Ba3CrMnO6 (R-3c)

The starting structure is that of Sr3MgRhO6 (R-3c), with Rh replaced by Cr, Sr replaced by Ba, and Mg replaced by Mn.

VASP relaxed the atoms and the lattice in PBE+U, with PBE PAW potentials (O, Cr_pv, Mn_pv, Ba_sv_GW), a 520 eV cutoff, Gaussian smearing of 0.05 eV, U = 3.7 eV on Cr d, U = 3.9 eV on Mn d and 3×3×3 k-points along the computed cell's own vectors. r2SCAN was run once at that geometry, with no U, from the same starting spins. Its potential for Cr has the 3p shell in the core. The spins are collinear and spin–orbit coupling is left out, so no moment has an orbital part. An atom's moment is the part within a sphere round it, so the atoms' moments needn't add up to the cell's. In a test, such moments on V to Ni lay typically 0.2 to 0.4 μB from measured ordered moments. In a test, a search of spin orders like the one below ended with antiparallel spins for three in four known antiferromagnets, and with parallel ones for seven in eight ferromagnets.

Computing times, on virtual CPUs of a shared server
Method | k-points | Work | Runs | Total CPU time
PBE+U (VASP) | 3×3×3 | 1 cell of 22 atoms, relaxed | 5 | 1.9 h
r2SCAN (VASP) | 3×3×3 | 1 cell of 22 atoms, fixed geometry | 1 | 35 min
A total includes any relaxation, mostly from another method's geometry, and further runs for band edges, spin states, other properties or references, whose cells and meshes can differ.

A machine-learned potential finds that the relaxed structure, once disturbed, distorts and gains about 25 meV per atom or more. In a metal, r2SCAN tends to overstate moments. The PBE+U formation energy is against the pure elements, each relaxed by the same method but with no U on Cr or Mn. It includes the fitted corrections of Wang et al. (2021) that the Materials Project uses: −0.687 eV for each O, −1.999 eV for each Cr and −1.668 eV for each Mn. In a test on known compounds, such values lay typically 0.05 eV per atom from measured enthalpies, and over 0.18 in one case of ten. It doesn't show whether the crystal is stable against other compounds.

Property | Method and value
Net spin moment of the 22-atom cell | PBE+U gives 14.00 μB, r2SCAN gives 14.00 μB
Formation energy | PBE+U gives −2.642 eV/atom
Volume | PBE+U gives 15.52 Å³ per atom

In PBE+U the state given has parallel spins, and no gap or one of under 0.1 eV. Its spins started with sizes of 4 μB on Cr and 5 μB on Mn. The crystal was first relaxed from a start with parallel spins, and two other patterns of signs were then tried at that geometry. The first state is the one given. The nearest other had antiparallel spins that don't cancel, with a net moment of 5.61 μB for this cell, and lay 32 meV per atom of Cr or Mn above it. An order that wasn't tried may lie lower. The relaxation kept the symmetry of the atoms and their starting spins. Any distortions of under 0.02 Å were then averaged out.

The crystal is trigonal, R-3c (No. 167, hexagonal axes), with a = 10.247 Å, c = 11.265 Å. These and the sites are of the conventional cell, and the computed one has 22 atoms.

Element | Site | Position | Spin moment in PBE+U (μB) | Spin moment in r2SCAN (μB)
O | 36f | 0.1617, 0.1432, 0.1147 | −0.06 | −0.01
Cr | 6b | 0, 0, 0 | 2.81 | 2.65
Mn | 6a | 0, 0, 1/4 | 4.28 | 4.09
Ba | 18e | 0, 0.6371, 1/4 | 0.00 | 0.00